Pb8S6SeTe (R-3m)

The starting structure is that of Pb4S3Se (R-3m), with 1/2 of the Se replaced by Te in one ordered arrangement.

Method
PBE: plane-wave DFT (VASP), gave the structure
PET-OMAD-S: machine-learned potential, relaxed for itself
SCAN: meta-GGA DFT (VASP), relaxed for itself
RPBE: plane-wave DFT (Quantum ESPRESSO), at the PBE geometry

Computing times, on virtual CPUs of a shared server
Method | k-points | One run
PBE (VASP) | 7×7×7 | not given
RPBE (Quantum ESPRESSO) | 7×7×7 | 4.3 min on 16 CPUs
SCAN (VASP) | 7×7×7 | not given
PET-OMAD-S | n/a | under 1 s on 1 CPU
One run is the wall time to compute the 16-atom cell from scratch, at fixed geometry with those k-points, plus any analysis of its bands, orbitals and charges, which differs between methods.

Spin-orbit coupling is left out of the properties listed below, though the crystal holds Pb and Te. The formation energy's elemental references include the S8 molecule.

Properties
Band gap (eV): PBE gives 0.52, SCAN gives 0.62, RPBE gives 0.61
Formation energy (eV/atom): PBE gives −0.521, PET-OMAD-S gives −0.518, SCAN gives −0.591
Volume per atom (Å³): PBE gives 28.40, PET-OMAD-S gives 26.95, SCAN gives 27.52
Bulk modulus (GPa): PET-OMAD-S gives 51

In PBE the gap is direct; the valence edge is mainly S p and Pb s; the conduction edge is mainly Pb p.

Stability
At 0 K, PET-OMAD-S finds no imaginary vibration in a supercell of 64 atoms.

Structure
{"space_group": "R-3m (No. 166, hexagonal axes)", "abc_angstrom": [4.314, 4.314, 84.592], "angles": [90, 90, 120], "sites": [["S", "6c", 0, 0, 0.1224], ["S", "6c", 0, 0, 0.2512], ["S", "6c", 0, 0, 0.3752], ["Se", "3a", 0, 0, 0], ["Te", "3b", 0, 0, 0.5], ["Pb", "6c", 0, 0, 0.4356], ["Pb", "6c", 0, 0, 0.062], ["Pb", "6c", 0, 0, 0.191], ["Pb", "6c", 0, 0, 0.3116]]}